Relaxed structures: In2Ga4AlAs7

One point defect at a time was put into In2Ga4AlAs7: In-on-Al antisite; Al-on-Ga antisite (site 1 of 4). The perfect cell has 56 atoms. Its lattice was held, and the atoms relaxed.

In2Ga4AlAs7 (R3m), relaxed in HSE06:
{"group": "R3m", "cell": {"a": 4.104, "c": 70.537}, "sites": [["Al", "3a", 0, 0, 0.0015], ["As", "3a", 0, 0, 0.0364], ["As", "3a", 0, 0, 0.1745], ["As", "3a", 0, 0, 0.3239], ["As", "3a", 0, 0, 0.462], ["As", "3a", 0, 0, 0.611], ["As", "3a", 0, 0, 0.7492], ["As", "3a", 0, 0, 0.8926], ["Ga", "3a", 0, 0, 0.1398], ["Ga", "3a", 0, 0, 0.2889], ["Ga", "3a", 0, 0, 0.427], ["Ga", "3a", 0, 0, 0.7143], ["In", "3a", 0, 0, 0.5736], ["In", "3a", 0, 0, 0.8554]]}

In2Ga4AlAs7 (R3m), relaxed in PBEsol:
{"group": "R3m", "cell": {"a": 4.09, "c": 70.274}, "sites": [["Al", "3a", 0, 0, 0.9984], ["As", "3a", 0, 0, 0.1074], ["As", "3a", 0, 0, 0.2508], ["As", "3a", 0, 0, 0.3889], ["As", "3a", 0, 0, 0.5381], ["As", "3a", 0, 0, 0.6761], ["As", "3a", 0, 0, 0.8256], ["As", "3a", 0, 0, 0.9635], ["Ga", "3a", 0, 0, 0.2857], ["Ga", "3a", 0, 0, 0.573], ["Ga", "3a", 0, 0, 0.7111], ["Ga", "3a", 0, 0, 0.8604], ["In", "3a", 0, 0, 0.1446], ["In", "3a", 0, 0, 0.4263]]}

In2Ga4AlAs7 (R3m), relaxed in r2SCAN:
{"group": "R3m", "cell": {"a": 4.097, "c": 70.45}, "sites": [["Al", "3a", 0, 0, 0.9984], ["As", "3a", 0, 0, 0.1075], ["As", "3a", 0, 0, 0.2508], ["As", "3a", 0, 0, 0.3889], ["As", "3a", 0, 0, 0.5381], ["As", "3a", 0, 0, 0.6761], ["As", "3a", 0, 0, 0.8257], ["As", "3a", 0, 0, 0.9635], ["Ga", "3a", 0, 0, 0.2856], ["Ga", "3a", 0, 0, 0.573], ["Ga", "3a", 0, 0, 0.711], ["Ga", "3a", 0, 0, 0.8604], ["In", "3a", 0, 0, 0.1447], ["In", "3a", 0, 0, 0.4264]]}

A neutral In-on-Al antisite in In2Ga4AlAs7 (R3m), 56-atom cell, relaxed in HSE06:
{"group": "R3m", "cell": {"a": 8.207, "c": 70.537}, "sites": [["Al", "9b", 0.1667, 0.3334, 0.3318], ["As", "3a", 0, 0, 0.1073], ["As", "3a", 0, 0, 0.2507], ["As", "3a", 0, 0, 0.3901], ["As", "3a", 0, 0, 0.5375], ["As", "3a", 0, 0, 0.6761], ["As", "3a", 0, 0, 0.8257], ["As", "3a", 0, 0, 0.9616], ["As", "9b", 0.0003, 0.5001, 0.3891], ["As", "9b", 0.0007, 0.5003, 0.8254], ["As", "9b", 0.0018, 0.5009, 0.2503], ["As", "9b", 0.1667, 0.3335, 0.2969], ["As", "9b", 0.1669, 0.3337, 0.8713], ["As", "9b", 0.1674, 0.3349, 0.441], ["As", "9b", 0.1739, 0.3478, 0.0103], ["Ga", "3a", 0, 0, 0.2856], ["Ga", "3a", 0, 0, 0.5723], ["Ga", "3a", 0, 0, 0.7112], ["Ga", "3a", 0, 0, 0.8604], ["Ga", "9b", 0.0006, 0.5003, 0.8601], ["Ga", "9b", 0.0026, 0.5013, 0.2851], ["Ga", "9b", 0.1669, 0.3337, 0.9062], ["Ga", "9b", 0.168, 0.3361, 0.0451], ["In", "3a", 0, 0, 0.1444], ["In", "3a", 0, 0, 0.4273], ["In", "3a", 0, 0, 0.9985], ["In", "9b", 0.0004, 0.5002, 0.4265], ["In", "9b", 0.167, 0.3341, 0.4781]]}

A neutral In-on-Al antisite in In2Ga4AlAs7 (R3m), 56-atom cell, relaxed in PBEsol:
{"group": "R3m", "cell": {"a": 8.181, "c": 70.274}, "sites": [["Al", "9b", 0.0003, 0.5001, 0.0016], ["As", "3a", 0, 0, 0.0385], ["As", "3a", 0, 0, 0.1741], ["As", "3a", 0, 0, 0.3239], ["As", "3a", 0, 0, 0.4625], ["As", "3a", 0, 0, 0.61], ["As", "3a", 0, 0, 0.7493], ["As", "3a", 0, 0, 0.8927], ["As", "9b", 0.0001, 0.5001, 0.0366], ["As", "9b", 0.0005, 0.5002, 0.462], ["As", "9b", 0.0018, 0.5009, 0.8923], ["As", "9b", 0.0145, 0.5073, 0.3231], ["As", "9b", 0.1668, 0.3336, 0.9443], ["As", "9b", 0.1671, 0.3341, 0.5078], ["As", "9b", 0.1676, 0.3351, 0.083], ["Ga", "3a", 0, 0, 0.1394], ["Ga", "3a", 0, 0, 0.2889], ["Ga", "3a", 0, 0, 0.4277], ["Ga", "3a", 0, 0, 0.7144], ["Ga", "9b", 0.0004, 0.5002, 0.4271], ["Ga", "9b", 0.0028, 0.5014, 0.2883], ["Ga", "9b", 0.167, 0.334, 0.4731], ["Ga", "9b", 0.168, 0.336, 0.0482], ["In", "3a", 0, 0, 0.0015], ["In", "3a", 0, 0, 0.5728], ["In", "3a", 0, 0, 0.8556], ["In", "9b", 0.0009, 0.5004, 0.8552], ["In", "9b", 0.1669, 0.3338, 0.907]]}

A neutral In-on-Al antisite in In2Ga4AlAs7 (R3m), 56-atom cell, relaxed in r2SCAN:
{"group": "R3m", "cell": {"a": 8.193, "c": 70.45}, "sites": [["Al", "9b", 0.0001, 0.5, 0.0016], ["As", "3a", 0, 0, 0.0385], ["As", "3a", 0, 0, 0.1741], ["As", "3a", 0, 0, 0.3239], ["As", "3a", 0, 0, 0.4624], ["As", "3a", 0, 0, 0.61], ["As", "3a", 0, 0, 0.7493], ["As", "3a", 0, 0, 0.8927], ["As", "9b", 0.0001, 0.5001, 0.0365], ["As", "9b", 0.0004, 0.5002, 0.462], ["As", "9b", 0.0017, 0.5008, 0.8923], ["As", "9b", 0.0149, 0.5074, 0.3231], ["As", "9b", 0.1668, 0.3336, 0.9443], ["As", "9b", 0.167, 0.3341, 0.5078], ["As", "9b", 0.1676, 0.3352, 0.083], ["Ga", "3a", 0, 0, 0.1395], ["Ga", "3a", 0, 0, 0.2889], ["Ga", "3a", 0, 0, 0.4277], ["Ga", "3a", 0, 0, 0.7144], ["Ga", "9b", 0.0004, 0.5002, 0.4271], ["Ga", "9b", 0.0028, 0.5014, 0.2884], ["Ga", "9b", 0.167, 0.334, 0.4732], ["Ga", "9b", 0.168, 0.336, 0.0483], ["In", "3a", 0, 0, 0.0016], ["In", "3a", 0, 0, 0.5727], ["In", "3a", 0, 0, 0.8555], ["In", "9b", 0.0008, 0.5004, 0.8552], ["In", "9b", 0.1669, 0.3338, 0.9069]]}

A neutral Al-on-Ga antisite (site 1 of 4) in In2Ga4AlAs7 (R3m), 56-atom cell, relaxed in HSE06:
{"group": "R3m", "cell": {"a": 8.207, "c": 70.537}, "sites": [["Al", "3a", 0, 0, 0.2857], ["Al", "3a", 0, 0, 0.9985], ["Al", "9b", 0.1668, 0.3335, 0.3318], ["As", "3a", 0, 0, 0.1074], ["As", "3a", 0, 0, 0.2509], ["As", "3a", 0, 0, 0.389], ["As", "3a", 0, 0, 0.538], ["As", "3a", 0, 0, 0.6761], ["As", "3a", 0, 0, 0.8255], ["As", "3a", 0, 0, 0.9636], ["As", "9b", 0, 0.5, 0.1074], ["As", "9b", 0.0001, 0.5, 0.538], ["As", "9b", 0.0005, 0.5002, 0.9635], ["As", "9b", 0.1667, 0.3333, 0.5841], ["As", "9b", 0.1667, 0.3334, 0.1588], ["As", "9b", 0.1667, 0.3334, 0.7224], ["As", "9b", 0.1667, 0.3334, 0.0094], ["Ga", "3a", 0, 0, 0.573], ["Ga", "3a", 0, 0, 0.7111], ["Ga", "3a", 0, 0, 0.8602], ["Ga", "9b", 0.0001, 0.5, 0.2857], ["Ga", "9b", 0.1667, 0.3333, 0.1936], ["Ga", "9b", 0.1667, 0.3333, 0.0445], ["Ga", "9b", 0.1668, 0.3335, 0.9063], ["In", "3a", 0, 0, 0.1446], ["In", "3a", 0, 0, 0.4264], ["In", "9b", 0, 0.5, 0.1446], ["In", "9b", 0.1667, 0.3334, 0.7598]]}

A neutral Al-on-Ga antisite (site 1 of 4) in In2Ga4AlAs7 (R3m), 56-atom cell, relaxed in PBEsol:
{"group": "R3m", "cell": {"a": 8.181, "c": 70.274}, "sites": [["Al", "3a", 0, 0, 0.0015], ["Al", "3a", 0, 0, 0.7143], ["Al", "9b", 0.0004, 0.5002, 0.0016], ["As", "3a", 0, 0, 0.0365], ["As", "3a", 0, 0, 0.1744], ["As", "3a", 0, 0, 0.3238], ["As", "3a", 0, 0, 0.4619], ["As", "3a", 0, 0, 0.6111], ["As", "3a", 0, 0, 0.7492], ["As", "3a", 0, 0, 0.8925], ["As", "9b", 0, 0.5, 0.7492], ["As", "9b", 0, 0.5, 0.1744], ["As", "9b", 0.0001, 0.5, 0.3239], ["As", "9b", 0.0001, 0.5, 0.6111], ["As", "9b", 0.0001, 0.5001, 0.0365], ["As", "9b", 0.1667, 0.3334, 0.2259], ["As", "9b", 0.1667, 0.3335, 0.7953], ["Ga", "3a", 0, 0, 0.1396], ["Ga", "3a", 0, 0, 0.2888], ["Ga", "3a", 0, 0, 0.427], ["Ga", "9b", 0, 0.5, 0.2889], ["Ga", "9b", 0, 0.5, 0.1396], ["Ga", "9b", 0.0001, 0.5, 0.427], ["Ga", "9b", 0.1667, 0.3334, 0.0477], ["In", "3a", 0, 0, 0.5737], ["In", "3a", 0, 0, 0.8554], ["In", "9b", 0.0001, 0.5, 0.5737], ["In", "9b", 0.1667, 0.3334, 0.1887]]}

A neutral Al-on-Ga antisite (site 1 of 4) in In2Ga4AlAs7 (R3m), 56-atom cell, relaxed in r2SCAN:
{"group": "R3m", "cell": {"a": 8.193, "c": 70.45}, "sites": [["Al", "3a", 0, 0, 0.0016], ["Al", "3a", 0, 0, 0.7143], ["Al", "9b", 0.0003, 0.5002, 0.0016], ["As", "3a", 0, 0, 0.0365], ["As", "3a", 0, 0, 0.1743], ["As", "3a", 0, 0, 0.3239], ["As", "3a", 0, 0, 0.4619], ["As", "3a", 0, 0, 0.6111], ["As", "3a", 0, 0, 0.7492], ["As", "3a", 0, 0, 0.8925], ["As", "9b", 0, 0.5, 0.7492], ["As", "9b", 0, 0.5, 0.1743], ["As", "9b", 0, 0.5, 0.6111], ["As", "9b", 0.0001, 0.5, 0.3239], ["As", "9b", 0.1667, 0.3333, 0.2259], ["As", "9b", 0.1667, 0.3335, 0.7952], ["As", "9b", 0.1668, 0.3336, 0.3698], ["Ga", "3a", 0, 0, 0.1397], ["Ga", "3a", 0, 0, 0.2889], ["Ga", "3a", 0, 0, 0.427], ["Ga", "9b", 0, 0.5, 0.289], ["Ga", "9b", 0, 0.5, 0.1396], ["Ga", "9b", 0.0001, 0.5001, 0.427], ["Ga", "9b", 0.1668, 0.3335, 0.0477], ["In", "3a", 0, 0, 0.5736], ["In", "3a", 0, 0, 0.8553], ["In", "9b", 0, 0.5, 0.5736], ["In", "9b", 0.1667, 0.3334, 0.1887]]}
